Relaxed structures from a DFT study of Mo on Zr's site in ZrO2 (P42/nmc)

They can include metastable forms and reference structures, such as a clean host or a free molecule. Learned potentials proposed many of the starting structures, and made any amorphous part.

A periodic cell (MoO96Zr47, charge -2), relaxed in r2SCAN:
144
Lattice="0 -7.2017 10.4544 7.2017 -10.8025 0 7.2017 10.8025 0" pbc="T T T"
O 0.88 0.891 0.225
O 4.513 -6.295 0.293
O 8.095 -6.328 0.283
O 4.508 -2.699 0.275
O 8.114 -2.696 0.274
O 11.685 -2.71 0.284
O 4.505 0.891 0.251
O 8.116 0.895 0.279
O 11.7 0.894 0.296
O 4.482 4.468 0.312
O 8.102 4.497 0.291
O 8.074 8.075 0.266
Zr 8.097 -8.148 1.324
Zr 4.477 -4.481 1.318
Zr 8.074 -4.517 1.3
Zr 11.68 -4.519 1.317
Zr 0.889 -0.892 1.308
Zr 4.447 -0.881 1.331
Zr 8.082 -0.895 1.329
Zr 11.677 -0.899 1.329
Zr 8.072 2.694 1.331
Zr 11.689 2.698 1.324
Zr 8.081 6.302 1.325
Zr 4.438 2.651 1.35
O 6.311 -8.127 2.349
O 2.682 -4.548 2.338
O 6.279 -4.508 2.327
O 9.876 -4.498 2.34
O 2.672 -1.126 2.288
O 6.265 -0.908 2.334
O 13.483 -0.949 2.33
O 6.249 2.664 2.34
O 9.885 2.659 2.329
O 6.276 6.258 2.337
O 9.859 -8.047 2.412
O 9.882 -0.911 2.362
O 8.111 -10.013 2.776
O 4.392 0.848 2.849
O 4.48 -6.34 2.898
O 8.055 -6.254 2.87
O 0.863 -2.769 2.91
O 4.497 -2.755 2.92
O 8.08 -2.704 2.894
O 11.676 -2.731 2.896
O 8.063 0.885 2.902
O 11.699 0.881 2.905
O 4.475 4.506 2.934
O 8.082 4.456 2.9
Zr 6.364 -9.896 3.878
Zr 2.679 -6.266 3.935
Zr 6.271 -6.298 3.94
Zr 9.836 -6.317 3.894
Zr 6.284 -2.688 3.926
Zr 9.881 -2.725 3.94
Zr 13.479 -2.684 3.917
Zr 2.677 -2.603 3.944
Zr 6.174 0.908 3.878
Zr 9.878 0.901 3.934
Zr 6.278 4.515 3.96
Mo 9.771 -9.715 4.106
O 6.219 -11.713 4.934
O 6.181 -8.103 4.936
O 6.323 -0.89 4.945
O 9.893 -0.93 4.949
O 6.371 2.69 4.94
O 9.891 2.723 4.934
O 2.692 -4.468 4.962
O 6.255 -4.481 4.953
O 9.893 -4.546 4.974
O 13.562 -4.463 4.961
O 2.689 -0.83 4.993
O 10.026 -7.907 5.167
O 4.416 -9.906 5.534
O 7.924 -9.918 5.468
O 4.472 -6.273 5.515
O 8.001 -6.307 5.477
O 0.912 -2.661 5.516
O 4.482 -2.66 5.525
O 8.107 -2.722 5.514
O 11.673 -2.724 5.511
O 4.582 0.942 5.486
O 8.183 0.89 5.534
O 8.117 4.523 5.51
O 11.885 -6.268 5.566
Zr 8.145 -11.683 6.544
Zr 4.536 -8.097 6.519
Zr 8.186 -8.134 6.481
Zr 0.911 -4.479 6.527
Zr 4.498 -4.472 6.532
Zr 8.111 -4.524 6.544
Zr 8.111 -0.901 6.532
Zr 11.715 -0.897 6.518
Zr 4.49 -0.843 6.518
Zr 8.12 2.701 6.51
Zr 11.708 -8.084 6.573
Zr 11.721 -4.495 6.56
O 6.312 -11.708 7.551
O 9.924 -11.718 7.601
O 2.709 -8.099 7.563
O 6.339 -8.096 7.552
O 2.708 -4.5 7.588
O 6.306 -4.503 7.559
O 9.913 -4.495 7.574
O 13.52 -4.487 7.583
O 6.302 -0.9 7.558
O 9.913 -0.91 7.573
O 6.34 2.705 7.582
O 9.919 -8.117 7.669
O 8.117 -13.503 8.13
O 4.52 -9.898 8.124
O 8.131 -9.923 8.096
O 0.912 -6.282 8.101
O 4.516 -6.306 8.113
O 8.13 -6.274 8.108
O 11.708 -6.3 8.144
O 4.508 -2.729 8.147
O 8.106 -2.71 8.133
O 11.714 -2.705 8.137
O 4.511 0.903 8.117
O 8.112 0.881 8.123
Zr 2.715 -9.906 9.144
Zr 6.324 -9.893 9.136
Zr 2.709 -6.307 9.123
Zr 6.32 -6.313 9.131
Zr 6.314 -13.511 9.16
Zr 9.916 -9.89 9.175
Zr 9.908 -6.308 9.174
Zr 13.529 -6.309 9.151
Zr 2.712 -2.716 9.17
Zr 6.306 -2.722 9.159
Zr 9.911 -2.7 9.155
Zr 6.322 0.888 9.157
O 6.283 -15.312 10.188
O 6.329 -11.698 10.166
O 9.895 -11.719 10.191
O 2.686 -8.098 10.171
O 6.327 -8.103 10.169
O 9.907 -8.1 10.228
O 13.489 -8.111 10.179
O 2.694 -4.528 10.222
O 6.329 -4.515 10.177
O 9.916 -4.495 10.188
O 6.27 -0.918 10.179
O 9.911 -0.898 10.182

A periodic cell (MoO96Zr47, charge -1, atomic moments summing to 0.9 μB), relaxed in r2SCAN:
144
Lattice="0 -7.2017 10.4544 7.2017 -10.8025 0 7.2017 10.8025 0" pbc="T T T"
O 4.501 -6.298 0.275
O 8.102 -6.307 0.279
O 4.5 -2.695 0.278
O 8.102 -2.703 0.268
O 11.701 -2.703 0.267
O 0.899 0.899 0.254
O 4.502 0.9 0.255
O 8.104 0.9 0.273
O 11.7 0.9 0.273
O 4.5 4.495 0.28
O 8.102 4.504 0.275
O 8.103 8.108 0.278
Zr 8.119 -8.12 1.322
Zr 4.497 -4.493 1.31
Zr 8.106 -4.509 1.311
Zr 11.699 -4.509 1.31
Zr 0.918 -0.883 1.324
Zr 4.484 -0.883 1.322
Zr 8.101 -0.899 1.308
Zr 11.703 -0.9 1.308
Zr 4.483 2.682 1.325
Zr 8.101 2.701 1.309
Zr 11.704 2.701 1.308
Zr 8.105 6.309 1.309
O 6.307 -8.101 2.334
O 2.7 -4.504 2.338
O 6.302 -4.5 2.336
O 9.902 -4.497 2.34
O 6.296 -0.901 2.333
O 9.902 -0.9 2.338
O 13.509 -0.9 2.333
O 6.295 2.7 2.335
O 9.902 2.7 2.337
O 6.302 6.302 2.336
O 9.902 -8.026 2.374
O 2.701 -0.977 2.373
O 8.116 -9.902 2.834
O 4.486 0.899 2.835
O 4.501 -6.302 2.886
O 8.096 -6.286 2.899
O 0.893 -2.716 2.899
O 4.507 -2.716 2.9
O 8.102 -2.7 2.884
O 11.702 -2.7 2.884
O 8.099 0.899 2.886
O 11.706 0.9 2.885
O 4.508 4.517 2.899
O 8.103 4.5 2.886
Zr 6.338 -9.901 3.905
Zr 2.701 -6.286 3.924
Zr 6.3 -6.299 3.919
Zr 9.904 -6.346 3.935
Zr 2.699 -2.655 3.936
Zr 6.304 -2.704 3.92
Zr 9.902 -2.715 3.924
Zr 13.499 -2.702 3.92
Mo 2.701 0.9 3.92
Zr 6.265 0.899 3.905
Zr 9.903 0.9 3.919
Zr 6.305 4.502 3.919
O 6.278 -11.709 4.94
O 6.279 -8.094 4.942
O 6.325 -0.908 4.941
O 9.903 -0.907 4.947
O 6.325 2.707 4.941
O 9.902 2.707 4.949
O 9.899 -8.121 5.008
O 2.701 -4.488 4.959
O 6.302 -4.501 4.959
O 9.903 -4.514 4.957
O 13.504 -4.501 4.958
O 2.705 -0.882 5.008
O 4.491 -9.902 5.506
O 8.021 -9.904 5.467
O 4.491 -6.294 5.501
O 8.099 -6.312 5.505
O 11.704 -6.312 5.505
O 0.898 -2.69 5.507
O 4.503 -2.691 5.507
O 8.111 -2.708 5.503
O 11.694 -2.709 5.503
O 4.582 0.901 5.467
O 8.112 0.9 5.505
O 8.111 4.509 5.501
Zr 8.117 -11.683 6.521
Zr 4.505 -8.103 6.528
Zr 8.118 -8.123 6.517
Zr 11.687 -8.121 6.519
Zr 0.903 -4.496 6.533
Zr 4.499 -4.495 6.533
Zr 8.103 -4.508 6.533
Zr 11.7 -4.508 6.533
Zr 4.485 -0.88 6.519
Zr 8.098 -0.899 6.529
Zr 11.707 -0.899 6.528
Zr 8.098 2.699 6.526
O 6.304 -11.701 7.56
O 9.903 -11.701 7.587
O 2.701 -8.101 7.572
O 6.304 -8.104 7.56
O 9.902 -8.104 7.586
O 2.701 -4.502 7.577
O 6.301 -4.501 7.566
O 9.902 -4.499 7.57
O 13.504 -4.501 7.565
O 6.298 -0.898 7.56
O 9.902 -0.901 7.566
O 6.3 2.699 7.559
O 8.106 -13.508 8.119
O 4.499 -9.902 8.119
O 8.107 -9.902 8.1
O 0.901 -6.301 8.107
O 4.501 -6.301 8.107
O 8.104 -6.297 8.114
O 11.7 -6.297 8.114
O 4.497 -2.705 8.12
O 8.1 -2.702 8.116
O 11.704 -2.702 8.116
O 4.496 0.901 8.1
O 8.104 0.901 8.119
Zr 6.305 -13.504 9.148
Zr 6.301 -9.9 9.142
Zr 2.701 -6.302 9.145
Zr 6.302 -6.303 9.142
Zr 9.902 -6.303 9.15
Zr 13.503 -6.303 9.142
Zr 6.298 -2.701 9.149
Zr 9.902 -2.698 9.148
Zr 6.302 0.902 9.142
Zr 2.701 -9.898 9.154
Zr 9.903 -9.903 9.151
Zr 2.701 -2.702 9.159
O 6.296 -15.306 10.178
O 6.303 -11.701 10.177
O 9.902 -11.705 10.187
O 2.701 -8.095 10.197
O 6.309 -8.101 10.176
O 9.902 -8.103 10.187
O 13.496 -8.102 10.176
O 2.701 -4.509 10.199
O 6.308 -4.504 10.179
O 9.903 -4.5 10.18
O 6.301 -0.898 10.177
O 9.903 -0.897 10.179

A periodic cell (MoO96Zr47, charge +1, atomic moments summing to 0.9 μB), relaxed in r2SCAN:
144
Lattice="0 -7.2017 10.4544 7.2017 -10.8025 0 7.2017 10.8025 0" pbc="T T T"
O 4.515 -6.328 0.279
O 8.11 -6.29 0.252
O 4.501 -2.727 0.258
O 8.09 -2.693 0.283
O 11.717 -2.693 0.283
O 0.931 0.893 0.319
O 4.478 0.895 0.32
O 8.087 0.892 0.274
O 11.721 0.888 0.273
O 4.497 4.515 0.254
O 8.094 4.475 0.278
O 8.11 8.074 0.259
Zr 8.12 -8.071 1.277
Zr 4.511 -4.526 1.304
Zr 8.096 -4.494 1.298
Zr 11.715 -4.494 1.301
Zr 0.917 -0.942 1.288
Zr 4.49 -0.942 1.282
Zr 8.086 -0.894 1.323
Zr 11.72 -0.897 1.324
Zr 4.489 2.733 1.283
Zr 8.093 2.676 1.325
Zr 11.721 2.674 1.325
Zr 8.098 6.275 1.306
O 9.9 -8.022 2.316
O 6.306 -4.512 2.346
O 9.903 -4.517 2.341
O 2.709 -1.004 2.317
O 9.903 -0.905 2.335
O 9.906 2.687 2.343
O 6.303 6.291 2.346
O 6.349 -8.21 2.359
O 2.706 -4.51 2.352
O 6.262 -0.83 2.366
O 13.542 -0.838 2.363
O 6.267 2.618 2.359
O 4.521 -6.342 2.885
O 8.083 -6.3 2.873
O 0.884 -2.729 2.874
O 4.525 -2.729 2.874
O 8.092 -2.684 2.884
O 11.716 -2.687 2.885
O 8.108 0.893 2.894
O 11.7 0.888 2.895
O 4.522 4.507 2.875
O 8.092 4.469 2.886
O 8.253 -9.94 2.99
O 4.355 0.909 2.989
Zr 2.705 -6.314 3.931
Zr 6.305 -6.301 3.925
Zr 9.905 -6.302 3.882
Zr 2.703 -2.714 3.883
Zr 6.306 -2.712 3.92
Zr 9.904 -2.701 3.928
Zr 13.505 -2.711 3.923
Mo 2.703 0.893 3.92
Zr 9.903 0.895 3.914
Zr 6.304 4.499 3.923
Zr 6.296 -9.907 3.964
Zr 6.311 0.894 3.965
O 9.938 -8.256 4.858
O 2.702 -4.51 4.939
O 9.907 -4.506 4.937
O 2.677 -0.759 4.861
O 6.29 -11.735 4.973
O 6.283 -8.081 4.971
O 6.306 -4.509 4.967
O 13.506 -4.508 4.968
O 6.326 -0.936 4.972
O 9.904 -0.897 4.963
O 6.319 2.72 4.971
O 9.906 2.684 4.965
O 4.537 -9.909 5.492
O 8.008 -9.897 5.528
O 4.483 -6.296 5.509
O 8.178 -6.344 5.486
O 11.643 -6.338 5.487
O 0.967 -2.675 5.482
O 4.433 -2.672 5.482
O 8.125 -2.72 5.502
O 11.689 -2.717 5.501
O 4.606 0.885 5.531
O 8.07 0.894 5.492
O 8.122 4.505 5.508
Zr 4.49 -8.102 6.535
Zr 0.911 -4.489 6.53
Zr 4.492 -4.489 6.533
Zr 8.114 -4.522 6.532
Zr 11.699 -4.521 6.53
Zr 8.117 -0.915 6.531
Zr 11.7 -0.914 6.533
Zr 8.11 2.701 6.537
Zr 8.073 -11.694 6.553
Zr 8.06 -8.118 6.568
Zr 11.736 -8.123 6.556
Zr 4.545 -0.898 6.565
O 9.907 -11.7 7.524
O 9.902 -8.124 7.526
O 6.291 -11.711 7.586
O 2.701 -8.101 7.569
O 6.285 -8.103 7.594
O 2.702 -4.486 7.56
O 6.305 -4.508 7.564
O 9.906 -4.532 7.567
O 13.505 -4.509 7.565
O 6.323 -0.913 7.591
O 9.907 -0.91 7.574
O 6.316 2.695 7.589
O 8.095 -13.499 8.099
O 4.498 -9.91 8.104
O 8.095 -9.908 8.129
O 0.905 -6.299 8.13
O 4.498 -6.296 8.131
O 8.094 -6.318 8.116
O 11.714 -6.322 8.114
O 4.514 -2.699 8.102
O 8.114 -2.722 8.112
O 11.7 -2.72 8.112
O 4.511 0.892 8.131
O 8.109 0.891 8.104
Zr 6.296 -13.514 9.145
Zr 2.702 -9.932 9.138
Zr 9.905 -9.893 9.145
Zr 9.906 -6.306 9.143
Zr 2.702 -2.691 9.124
Zr 6.317 -2.71 9.149
Zr 6.288 -9.912 9.16
Zr 2.701 -6.311 9.158
Zr 6.297 -6.306 9.162
Zr 13.509 -6.309 9.158
Zr 9.907 -2.725 9.154
Zr 6.32 0.892 9.161
O 6.324 -15.309 10.189
O 6.3 -11.714 10.192
O 9.902 -11.692 10.166
O 2.705 -8.123 10.169
O 6.281 -8.111 10.198
O 9.903 -8.102 10.173
O 13.531 -8.112 10.199
O 2.703 -4.491 10.161
O 6.283 -4.505 10.191
O 9.908 -4.522 10.189
O 6.308 -0.91 10.194
O 9.907 -0.927 10.188

A periodic cell (MoO40Zr19, charge -2), relaxed in r2SCAN:
60
Lattice="3.6008 7.2017 -5.2272 3.6008 7.2017 5.2272 7.2017 -3.6008 -5.2272" pbc="T T T"
O 9.833 2.34 -8.284
O 8.16 4.437 -7.594
Zr 6.336 4.472 -6.55
Zr 9.865 4.615 -6.404
O 6.457 2.69 -5.558
O 9.849 2.663 -5.62
O 13.537 9.891 -5.581
O 6.353 6.259 -5.498
O 9.849 6.4 -5.413
O 4.543 4.421 -4.955
O 11.765 8.053 -4.987
O 8.118 0.76 -4.939
O 8.161 4.51 -4.934
O 8.053 8.098 -4.868
Zr 8.122 2.581 -3.993
Zr 4.444 6.251 -3.97
Zr 8.145 9.916 -3.978
Zr 8.041 6.284 -3.863
Zr 11.672 6.295 -3.888
Zr 11.652 9.883 -3.94
Zr 4.497 2.67 -3.829
Zr 8.215 -1.105 -3.706
O 9.926 2.893 -3.041
O 6.358 2.641 -2.92
O 6.225 6.256 -2.884
O 9.875 6.278 -2.851
O 9.879 9.933 -2.893
O 6.333 -0.86 -2.77
O 2.668 2.71 -2.843
O 6.451 10.097 -2.814
O 4.231 7.804 -2.471
O 8.195 0.998 -2.338
O 4.514 4.395 -2.29
O 8.063 4.575 -2.304
O 11.6 8.023 -2.338
O 8.143 11.879 -2.295
O 4.517 0.964 -2.245
O 8.012 8.094 -2.249
Mo 6.071 8.28 -1.586
Zr 6.385 0.956 -1.352
Zr 9.904 4.445 -1.395
Zr 2.614 4.465 -1.352
Zr 6.283 4.666 -1.253
Zr 2.717 0.895 -1.248
Zr 9.819 7.998 -1.22
Zr 6.361 11.547 -1.221
O 6.307 2.694 -0.278
O 6.304 6.472 -0.286
O 2.804 2.695 -0.228
O 9.858 6.166 -0.246
O 6.447 9.775 -0.18
O 0.991 0.855 0.211
O 4.399 8.163 0.191
O 8.009 4.488 0.292
O 4.608 4.559 0.312
O 8.442 8.092 0.45
Zr 8.169 6.293 1.302
Zr 4.587 6.366 1.29
O 6.381 6.34 2.341
O 4.546 8.121 2.842

A periodic cell (MoO96Zr47, charge -2), relaxed in r2SCAN:
144
Lattice="0 -7.2017 10.4544 7.2017 -10.8025 0 7.2017 10.8025 0" pbc="T T T"
O 0.884 0.823 0.208
O 8.091 8.036 0.241
O 8.07 -6.469 0.318
O 4.476 -6.348 0.303
O 4.537 -2.751 0.283
O 8.092 -2.789 0.283
O 11.609 -2.766 0.277
O 4.576 0.808 0.264
O 11.617 0.826 0.302
O 8.084 0.87 0.296
O 4.49 4.456 0.319
O 8.085 4.475 0.278
Zr 8.074 -4.656 1.287
Zr 4.469 -4.555 1.313
Zr 0.835 -0.967 1.295
Zr 4.442 -0.968 1.318
Zr 8.049 -0.969 1.303
Zr 11.627 -0.976 1.308
Zr 4.524 2.593 1.277
Zr 11.714 2.64 1.321
Zr 8.101 2.665 1.325
Zr 8.104 6.265 1.314
Zr 11.673 -4.558 1.365
Zr 8.202 -8.339 1.541
O 13.415 -1.167 2.246
O 2.69 -4.587 2.321
O 6.266 -4.502 2.337
O 9.84 -4.492 2.338
O 2.666 -0.914 2.336
O 6.234 -0.857 2.332
O 9.856 -0.934 2.344
O 6.283 2.703 2.341
O 9.899 2.651 2.333
O 6.323 6.344 2.333
O 6.292 -8.103 2.422
O 10.016 -7.8 2.385
O 7.866 -10.192 2.8
O 4.485 -6.313 2.909
O 8.067 -6.232 2.935
O 11.635 -2.783 2.926
O 0.925 -2.708 2.901
O 4.455 -2.69 2.904
O 8.04 -2.656 2.9
O 11.689 0.843 2.896
O 8.069 0.901 2.902
O 4.403 0.982 2.883
O 8.097 4.486 2.889
O 4.536 4.685 2.971
Mo 2.491 1.157 3.599
Zr 6.276 -6.252 3.915
Zr 6.262 -2.68 3.918
Zr 9.84 -2.704 3.927
Zr 13.475 -2.661 3.884
Zr 6.225 0.933 3.921
Zr 9.852 0.922 3.921
Zr 6.317 4.564 3.932
Zr 6.217 -9.791 4.003
Zr 9.897 -6.317 3.964
Zr 2.685 -6.209 3.958
Zr 2.669 -2.485 3.984
O 6.251 -11.671 4.909
O 2.668 -4.389 4.949
O 6.368 -0.904 4.922
O 9.895 2.724 4.939
O 6.382 2.767 4.929
O 9.988 -8.133 4.997
O 6.17 -7.999 5.011
O 6.254 -4.47 4.974
O 9.9 -4.486 4.983
O 13.556 -4.455 4.975
O 9.894 -0.894 4.95
O 2.686 -0.69 4.954
O 7.974 -9.785 5.435
O 4.488 -9.871 5.531
O 8.118 -6.295 5.515
O 11.727 -6.277 5.537
O 4.393 -6.229 5.533
O 8.103 -2.709 5.519
O 11.71 -2.689 5.522
O 0.917 -2.596 5.519
O 4.462 -2.618 5.52
O 8.12 0.916 5.505
O 8.16 4.558 5.51
O 4.774 0.941 5.579
Zr 8.115 -11.57 6.479
Zr 11.684 -8.083 6.539
Zr 4.482 -8.041 6.548
Zr 11.696 -4.474 6.55
Zr 0.899 -4.422 6.521
Zr 4.471 -4.43 6.547
Zr 8.075 -0.884 6.518
Zr 11.708 -0.888 6.532
Zr 4.453 -0.804 6.531
Zr 8.08 2.737 6.497
Zr 8.11 -8.066 6.562
Zr 8.101 -4.487 6.561
O 6.318 -11.661 7.531
O 9.872 -11.683 7.573
O 2.666 -8.12 7.571
O 6.296 -8.083 7.579
O 9.895 -8.07 7.589
O 2.683 -4.523 7.596
O 6.278 -4.495 7.564
O 9.902 -4.477 7.584
O 13.502 -4.5 7.576
O 6.272 -0.924 7.56
O 9.892 -0.904 7.558
O 6.299 2.702 7.557
O 8.097 -13.557 8.146
O 4.494 -9.907 8.135
O 8.103 -9.886 8.088
O 0.883 -6.316 8.091
O 4.484 -6.337 8.127
O 8.096 -6.278 8.131
O 11.687 -6.299 8.141
O 8.085 -2.718 8.13
O 11.711 -2.694 8.138
O 4.466 0.889 8.139
O 8.075 0.86 8.102
O 4.46 -2.743 8.156
Zr 2.676 -9.956 9.123
Zr 6.301 -9.978 9.15
Zr 2.658 -6.377 9.137
Zr 13.503 -6.36 9.141
Zr 9.898 -2.741 9.149
Zr 6.287 0.842 9.138
Zr 6.315 -13.623 9.19
Zr 9.875 -9.991 9.195
Zr 6.287 -6.366 9.162
Zr 9.894 -6.349 9.179
Zr 2.669 -2.824 9.21
Zr 6.273 -2.734 9.157
O 6.164 -15.4 10.195
O 6.319 -11.787 10.166
O 9.839 -11.805 10.188
O 2.716 -8.163 10.181
O 6.366 -8.172 10.168
O 9.829 -8.159 10.183
O 13.462 -8.159 10.155
O 2.755 -4.621 10.238
O 6.285 -4.537 10.174
O 9.88 -4.528 10.187
O 6.256 -0.931 10.178
O 9.918 -0.93 10.171

A periodic cell (MoO96Zr47, charge -2), relaxed in r2SCAN:
144
Lattice="0 -7.2017 10.4544 7.2017 -10.8025 0 7.2017 10.8025 0" pbc="T T T"
O 0.814 0.992 0.24
O 4.488 0.952 0.197
O 4.491 4.56 0.24
O 4.509 -6.211 0.284
O 8.069 -6.245 0.27
O 8.128 -2.65 0.295
O 11.698 -2.663 0.25
O 4.504 -2.535 0.299
O 11.702 0.939 0.285
O 8.159 0.977 0.282
O 8.142 4.56 0.256
O 8.07 8.14 0.305
Zr 0.847 -0.791 1.246
Zr 8.13 -8.029 1.297
Zr 11.677 -4.461 1.294
Zr 8.11 -4.44 1.305
Zr 4.504 -4.338 1.278
Zr 11.678 -0.856 1.31
Zr 8.062 -0.83 1.31
Zr 4.544 2.752 1.278
Zr 8.158 2.774 1.292
Zr 11.732 2.78 1.286
Zr 8.104 6.355 1.35
Zr 4.361 -0.668 1.549
O 6.372 2.944 2.233
O 6.336 -8.156 2.319
O 9.906 -8.098 2.308
O 2.738 -4.511 2.325
O 6.312 -4.503 2.328
O 9.889 -4.437 2.308
O 9.884 -0.864 2.312
O 13.499 -0.922 2.323
O 9.93 2.713 2.334
O 6.255 6.233 2.312
O 2.537 -1.218 2.371
O 6.285 -0.897 2.407
O 4.703 1.186 2.798
O 8.171 -9.992 2.872
O 4.533 -6.355 2.889
O 8.116 -6.332 2.88
O 4.51 -2.766 2.92
O 8.092 -2.702 2.897
O 11.684 -2.708 2.873
O 8.097 0.937 2.883
O 11.713 0.871 2.902
O 4.456 4.485 2.887
O 8.154 4.565 2.904
O 0.834 -2.917 2.966
Mo 2.875 0.627 3.575
Zr 6.354 -9.951 3.915
Zr 2.738 -6.31 3.919
Zr 6.315 -6.34 3.898
Zr 6.301 -2.757 3.9
Zr 9.893 -2.804 3.939
Zr 13.463 -2.773 3.921
Zr 2.673 -2.692 3.948
Zr 9.927 0.865 3.913
Zr 6.309 4.449 3.86
Zr 9.908 -6.529 3.959
Zr 6.362 0.785 3.99
O 6.195 -11.78 4.922
O 9.902 -8.327 4.928
O 6.206 -8.112 4.914
O 9.897 -4.62 4.923
O 9.873 -0.939 4.926
O 6.316 2.66 4.901
O 9.881 2.68 4.95
O 13.422 -4.561 4.951
O 2.675 -4.527 4.968
O 6.305 -4.544 4.95
O 6.401 -1.007 5
O 2.577 -0.869 4.972
O 4.607 0.776 5.42
O 4.45 -9.934 5.518
O 8.112 -6.396 5.486
O 11.648 -6.412 5.499
O 4.463 -6.306 5.501
O 8.175 -2.779 5.517
O 11.618 -2.768 5.507
O 0.852 -2.731 5.523
O 4.458 -2.706 5.494
O 8.09 0.866 5.525
O 8.071 4.478 5.494
O 7.79 -9.95 5.581
Zr 8.087 -11.733 6.531
Zr 8.11 -8.199 6.519
Zr 11.675 -8.239 6.453
Zr 4.496 -8.133 6.511
Zr 8.122 -4.59 6.514
Zr 11.688 -4.599 6.511
Zr 0.89 -4.542 6.527
Zr 4.495 -4.523 6.529
Zr 8.125 -0.97 6.535
Zr 11.699 -0.96 6.504
Zr 4.495 -0.938 6.543
Zr 8.09 2.685 6.529
O 9.907 -8.116 7.545
O 6.315 -4.489 7.532
O 13.492 -4.508 7.544
O 6.277 2.679 7.521
O 6.269 -11.712 7.56
O 9.894 -11.729 7.563
O 2.698 -8.061 7.579
O 6.293 -8.072 7.556
O 2.687 -4.481 7.564
O 9.894 -4.501 7.555
O 6.303 -0.887 7.569
O 9.918 -0.894 7.563
O 8.082 -13.484 8.128
O 8.103 -9.889 8.139
O 4.495 -9.833 8.137
O 0.888 -6.287 8.099
O 4.501 -6.251 8.085
O 8.113 -6.275 8.113
O 11.692 -6.262 8.112
O 4.505 -2.704 8.104
O 8.109 -2.657 8.116
O 11.694 -2.693 8.113
O 4.486 0.885 8.072
O 8.119 0.932 8.145
Zr 6.275 -13.417 9.147
Zr 6.299 -6.255 9.125
Zr 2.716 -6.24 9.133
Zr 9.908 -6.239 9.148
Zr 13.488 -6.228 9.135
Zr 2.692 -2.654 9.128
Zr 6.309 -2.647 9.142
Zr 6.31 0.933 9.135
Zr 2.719 -9.793 9.193
Zr 6.282 -9.791 9.176
Zr 9.903 -9.849 9.154
Zr 9.912 -2.613 9.152
O 13.5 -8.058 10.146
O 6.303 -4.458 10.139
O 6.237 -15.232 10.151
O 9.883 -11.667 10.162
O 6.282 -11.61 10.171
O 9.917 -8.056 10.158
O 2.611 -7.996 10.222
O 6.444 -8.015 10.172
O 2.667 -4.45 10.168
O 9.952 -4.433 10.166
O 6.304 -0.861 10.168
O 9.94 -0.807 10.176

A periodic cell (MoO40Zr19, charge -2), relaxed in r2SCAN:
60
Lattice="3.6008 7.2017 -5.2272 3.6008 7.2017 5.2272 7.2017 -3.6008 -5.2272" pbc="T T T"
O 9.918 2.724 -8.112
O 8.104 4.487 -7.552
Zr 9.982 4.512 -6.58
Zr 6.34 4.508 -6.49
O 6.37 2.695 -5.523
O 9.85 2.711 -5.516
O 6.314 6.33 -5.455
O 9.888 6.322 -5.538
O 13.51 9.884 -5.49
O 8.104 8.115 -4.978
O 8.139 0.881 -4.913
O 4.561 4.502 -4.914
O 8.073 4.525 -4.912
O 11.657 8.113 -4.932
Zr 8.11 -0.932 -3.901
Zr 4.451 2.684 -3.924
Zr 8.095 2.701 -3.923
Zr 4.538 6.307 -3.872
Zr 8.09 6.332 -3.901
Zr 11.725 6.288 -3.941
Zr 8.07 9.89 -3.878
Zr 11.71 9.904 -3.896
O 6.297 -0.922 -2.912
O 6.275 2.727 -2.903
O 9.916 2.67 -2.897
O 9.903 6.326 -2.911
O 9.895 9.893 -2.891
O 6.29 10.056 -2.868
O 2.682 2.699 -2.83
O 6.317 6.17 -2.849
O 4.489 0.905 -2.367
O 4.547 8.108 -2.389
O 8.072 8.121 -2.408
O 8.072 0.944 -2.304
O 4.465 4.496 -2.293
O 8.125 4.458 -2.305
O 11.706 8.127 -2.325
O 8.139 11.715 -2.292
Zr 9.833 8.094 -1.353
Zr 2.696 0.898 -1.309
Zr 6.289 0.928 -1.297
Zr 2.665 4.496 -1.256
Zr 6.289 4.505 -1.306
Zr 9.905 4.472 -1.287
Zr 6.308 11.692 -1.307
Mo 6.323 8.085 -1.11
O 6.296 2.718 -0.268
O 9.94 6.281 -0.314
O 2.688 2.668 -0.239
O 6.293 9.977 -0.165
O 6.296 6.207 -0.144
O 4.37 8.097 0.25
O 8.264 8.106 0.243
O 0.901 0.879 0.26
O 4.436 4.496 0.312
O 8.156 4.493 0.293
Zr 4.533 6.311 1.312
Zr 8.068 6.32 1.288
O 6.311 6.303 2.405
O 4.503 8.094 2.869
